Relaxed structures: Na2ZnSn2S6

In Na2ZnSn2S6, one Sn atom in 8 was replaced by In or Sb. All runs used one cell of 44 atoms, in which the atoms and the lattice relaxed.

Na2ZnSn2S6 (Fdd2), relaxed in r2SCAN:
{"group": "Fdd2", "cell": {"a": 13.06, "b": 23.698, "c": 7.327}, "sites": [["Na", "16b", 0.0791, 0.2989, 0.5022], ["S", "16b", 0.0391, 0.0782, 0.9436], ["S", "16b", 0.0555, 0.136, 0.4293], ["S", "16b", 0.1047, 0.2338, 0.8289], ["Sn", "16b", 0.1223, 0.3885, 0.9883], ["Zn", "8a", 0, 0, 0.7612]]}

Na2ZnSn2S6 (Fdd2), relaxed in CAM-B3LYP:
{"group": "Fdd2", "cell": {"a": 13.062, "b": 24.184, "c": 7.371}, "sites": [["Na", "16b", 0.0802, 0.204, 0.996], ["S", "16b", 0.0458, 0.4238, 0.5594], ["S", "16b", 0.0577, 0.3672, 0.067], ["S", "16b", 0.1044, 0.2694, 0.6728], ["Sn", "16b", 0.1214, 0.1125, 0.5115], ["Zn", "8a", 0, 0, 0.2407]]}

In substituting for Sn in Na2ZnSn2S6 (Fdd2), 1 in 8, spin-polarized, relaxed in r2SCAN:
44
Lattice="-0.03 -0.0022 -7.302 6.5722 0.0031 3.6773 -0.0066 -23.7433 -0.0072" pbc="T T T"
S 2.647 -16 -5.803
Sn 1.767 -8.657 -5.703
Na 2.211 -22.493 -5.466
S 1.43 -6.391 -4.955
S 0.659 -20.48 -4.167
S 0.577 -9.98 -4.109
In 5.077 -9.271 -3.847
Sn 1.568 -2.617 -3.785
Na 5.39 -18.852 -3.618
Na 0.904 -16.588 -3.561
Zn 3.221 -5.884 -3.624
S 1.866 -0.364 -3.114
S 4.6 -11.463 -2.984
S 3.941 -20.995 -2.346
S 2.469 -14.565 -2.262
S 4.26 -7.469 -2.296
S 2.748 -4.035 -2.288
Sn 1.607 -20.439 -1.901
Sn 4.797 -15.124 -1.829
Na 2.13 -11.016 -1.844
Na 4.252 -1.181 -1.79
Zn 6.465 -11.849 -1.675
S 1.299 -18.189 -1.214
S 5.094 -17.393 -1.178
S 0.909 -8.675 -0.655
S 5.827 -3.252 -0.501
S 0.477 -21.904 -0.413
S 5.974 -13.716 -0.319
Sn 4.909 -21.08 -0.092
Sn 1.532 -14.547 0.009
Na 1.144 -4.877 -0.02
Zn 3.193 -17.817 0.132
Na 5.804 -7.293 0.197
S 4.632 -23.35 0.564
S 1.853 -12.298 0.667
S 4.083 -9.242 1.187
S 2.586 -2.746 1.276
S 3.732 -19.69 1.434
Sn 4.911 -3.273 1.775
Zn 6.53 -23.719 1.898
Na 4.279 -12.957 1.938
S 5.25 -5.549 2.443
S 5.778 -15.093 3.212
S 6.05 -1.827 3.263

In substituting for Sn in Na2ZnSn2S6 (Fdd2), 1 in 8, spin-polarized, relaxed in PBEsol:
44
Lattice="-0.0407 0.0145 -7.2698 6.4879 -0.0164 3.671 0.0336 -23.4244 0.0467" pbc="T T T"
Sn 1.729 -8.458 -5.559
Na 2.137 -22.284 -5.44
S 1.389 -6.219 -4.784
S 0.709 -20.184 -4.148
S 0.53 -9.844 -4.004
In 4.945 -9.105 -3.665
Sn 1.53 -2.601 -3.734
Na 5.385 -18.676 -3.604
Na 1.008 -16.421 -3.604
Zn 3.234 -5.859 -3.431
S 1.827 -0.33 -3.086
S 4.615 -11.398 -2.949
S 3.955 -20.787 -2.316
S 2.502 -14.348 -2.314
S 2.752 -3.947 -2.194
S 3.797 -7.62 -2.087
Sn 1.643 -20.166 -1.875
Sn 4.809 -14.949 -1.848
Na 4.189 -1.189 -1.787
Na 2.285 -10.487 -1.717
Zn 6.463 -11.705 -1.63
S 1.347 -17.901 -1.21
S 5.115 -17.221 -1.195
S 0.828 -8.364 -0.525
S 5.718 -3.263 -0.496
S 0.434 -21.564 -0.376
S 6.028 -13.587 -0.317
Sn 4.884 -20.82 -0.043
Sn 1.59 -14.309 -0.042
Na 1.115 -4.913 0.006
Zn 3.228 -17.566 0.129
Na 5.519 -7.103 0.14
S 4.581 -23.087 0.62
S 1.909 -12.049 0.637
S 4.026 -9.198 1.299
S 2.506 -2.704 1.273
S 3.678 -19.421 1.46
S 2.791 -15.712 1.462
Sn 4.817 -3.278 1.786
Na 4.305 -12.787 1.908
Zn 6.46 -23.429 1.961
S 5.149 -5.533 2.48
S 5.774 -14.937 3.151
S 5.991 -1.838 3.269

In substituting for Sn in Na2ZnSn2S6 (Fdd2), 1 in 8, spin-polarized, relaxed in HSE06:
44
Lattice="-0.0317 0.0016 -7.369 6.5664 0.002 3.7126 -0.0095 -23.9584 0.0052" pbc="T T T"
Sn 1.754 -8.744 -5.741
Na 2.193 -22.714 -5.504
S 1.397 -6.478 -5.019
S 0.668 -20.694 -4.157
S 0.587 -10.078 -4.156
S 5.735 -15.214 -4.081
In 5.076 -9.384 -3.895
Sn 1.568 -2.639 -3.803
Zn 3.197 -5.905 -3.706
Na 5.375 -19.002 -3.633
Na 0.921 -16.767 -3.589
S 1.878 -0.389 -3.149
S 4.581 -11.554 -3.018
S 4.281 -7.517 -2.379
S 3.948 -21.154 -2.317
S 2.71 -4.087 -2.317
S 2.461 -14.733 -2.241
Sn 1.608 -20.632 -1.895
Sn 4.794 -15.259 -1.824
Na 2.132 -11.126 -1.835
Na 4.269 -1.149 -1.808
Zn 6.452 -11.961 -1.698
S 1.29 -18.384 -1.227
S 5.098 -17.526 -1.188
S 0.912 -8.793 -0.624
S 5.814 -3.231 -0.478
S 0.5 -22.113 -0.42
S 5.946 -13.833 -0.327
Sn 4.905 -21.258 -0.066
Sn 1.528 -14.688 0.023
Na 1.131 -4.904 0
Zn 3.189 -17.979 0.126
Na 5.78 -7.332 0.21
S 4.621 -23.526 0.572
S 1.856 -12.442 0.671
S 4.079 -9.287 1.223
S 2.58 -2.795 1.331
S 3.745 -19.855 1.446
S 2.654 -16.152 1.502
Sn 4.912 -3.295 1.794
Zn 6.524 -23.931 1.914
Na 4.273 -13.085 1.978
S 5.249 -5.564 2.456
S 6.027 -1.834 3.273

In substituting for Sn in Na2ZnSn2S6 (Fdd2), 1 in 8, spin-polarized, relaxed in CAM-B3LYP:
44
Lattice="-0.0244 0.023 -7.3673 6.5637 -0.0083 3.7051 -0.0111 -24.2646 0.0747" pbc="T T T"
S 2.579 -16.354 -5.811
Sn 1.736 -8.846 -5.722
Na 2.214 -23.036 -5.423
S 1.382 -6.582 -5.012
S 0.717 -20.988 -4.08
S 0.609 -10.207 -4.139
S 5.722 -15.384 -4.018
In 5.047 -9.529 -3.894
Sn 1.577 -2.67 -3.821
Zn 3.213 -5.951 -3.739
Na 5.408 -19.194 -3.543
Na 0.968 -17.06 -3.515
S 1.9 -0.427 -3.156
S 4.558 -11.679 -2.992
S 4.23 -7.636 -2.366
S 2.635 -4.176 -2.336
S 3.997 -21.368 -2.242
S 2.453 -14.986 -2.182
Sn 1.647 -20.905 -1.825
Sn 4.799 -15.441 -1.762
Na 2.124 -11.278 -1.778
Na 4.317 -1.053 -1.829
Zn -0.017 -24.234 -1.732
Zn 6.433 -12.101 -1.667
S 1.318 -18.666 -1.147
S 5.119 -17.698 -1.11
S 0.874 -8.956 -0.596
S 5.804 -3.183 -0.521
S 0.588 -22.428 -0.36
S 5.887 -13.952 -0.285
Sn 4.94 -21.503 0.004
Na 1.096 -4.971 0.016
Sn 1.515 -14.894 0.068
Zn 3.216 -18.199 0.207
Na 5.776 -7.417 0.255
S 4.643 -23.766 0.637
S 1.836 -12.649 0.71
S 4.06 -9.362 1.239
S 2.557 -2.861 1.311
S 3.831 -20.063 1.515
Sn 4.903 -3.318 1.736
Na 4.246 -13.289 2.041
S 5.229 -5.575 2.415
S 5.967 -1.832 3.229

Sb substituting for Sn in Na2ZnSn2S6 (Fdd2), 1 in 8, spin-polarized, relaxed in r2SCAN (doubtful: the cell, or its vacuum, may be too small for this result):
44
Lattice="0.008 -0.0542 -7.294 6.5833 0.0104 3.6397 0.0621 -23.5544 -0.1754" pbc="T T T"
Sn 1.859 -8.53 -5.697
Na 2.303 -22.445 -5.611
Zn 0.101 -11.822 -5.54
S 1.404 -6.324 -4.916
S 0.743 -20.393 -4.345
S 0.579 -9.939 -4.257
Na 5.592 -18.876 -3.811
Na 1.054 -16.49 -3.795
Sn 1.558 -2.692 -3.704
Sb 5.176 -9.03 -3.649
Zn 3.216 -5.968 -3.48
S 4.778 -11.364 -3.206
S 1.854 -0.433 -3.043
S 4.029 -20.91 -2.521
S 2.629 -14.437 -2.509
S 3.583 -7.877 -2.153
S 2.741 -4.087 -2.185
Sn 1.705 -20.317 -2.088
Sn 4.953 -15.043 -2.097
Na 2.291 -10.691 -2.027
Na 4.263 -1.255 -1.763
S 1.416 -18.055 -1.425
S 5.227 -17.305 -1.434
S 1.128 -8.446 -0.725
S 0.544 -21.729 -0.569
S 6.14 -13.654 -0.573
S 5.816 -3.304 -0.45
Sn 5.001 -20.963 -0.267
Sn 1.679 -14.398 -0.242
Zn 3.324 -17.683 -0.1
Na 5.571 -7.022 -0.016
Na 1.037 -4.785 0.012
S 4.7 -23.216 0.419
S 1.986 -12.137 0.417
S 3.843 -19.534 1.237
S 2.814 -15.845 1.254
S 2.54 -2.708 1.344
S 4.194 -9.079 1.359
Na 4.456 -12.752 1.636
Sn 4.856 -3.305 1.817
Zn 6.539 -0.026 1.93
S 5.147 -5.562 2.507
S 5.917 -14.897 2.945
S 6.029 -1.861 3.294

Sb substituting for Sn in Na2ZnSn2S6 (Fdd2), 1 in 8, spin-polarized, relaxed in PBEsol (doubtful: the cell, or its vacuum, may be too small for this result):
44
Lattice="0.0108 -0.0552 -7.22 6.5333 0.0065 3.6002 0.0785 -23.258 -0.1792" pbc="T T T"
Sn 1.865 -8.404 -5.664
Na 2.282 -22.189 -5.564
Zn 0.107 -11.673 -5.506
S 1.384 -6.202 -4.87
S 0.762 -20.108 -4.314
S 0.5 -9.767 -4.248
Na 5.556 -18.637 -3.792
Na 1.098 -16.312 -3.792
Sb 5.162 -8.9 -3.59
Sn 1.539 -2.657 -3.644
Zn 3.175 -5.911 -3.42
S 4.754 -11.254 -3.206
S 1.841 -0.394 -2.982
S 4.023 -20.691 -2.509
S 2.628 -14.226 -2.523
Sn 4.938 -14.861 -2.085
Na 2.244 -10.616 -2.091
S 3.473 -7.818 -2.1
S 2.779 -4.021 -2.136
Sn 1.716 -20.058 -2.05
Na 4.255 -1.221 -1.755
S 1.423 -17.789 -1.396
S 5.218 -17.128 -1.418
S 1.135 -8.318 -0.779
S 6.178 -13.504 -0.567
S 0.5 -21.433 -0.531
S 5.761 -3.307 -0.449
Sn 1.684 -14.205 -0.251
Sn 4.984 -20.711 -0.248
Zn 3.327 -17.454 -0.088
Na 5.504 -6.918 -0.046
Na 1.034 -4.718 -0.009
S 4.672 -22.968 0.44
S 1.988 -11.935 0.395
S 3.777 -19.307 1.247
S 2.881 -15.607 1.25
S 4.184 -8.987 1.333
S 2.512 -2.634 1.325
Na 4.452 -12.584 1.571
Sn 4.807 -3.284 1.824
Zn 6.486 -0.035 1.943
S 5.099 -5.551 2.504
S 5.887 -14.748 2.874
S 6.042 -1.877 3.296
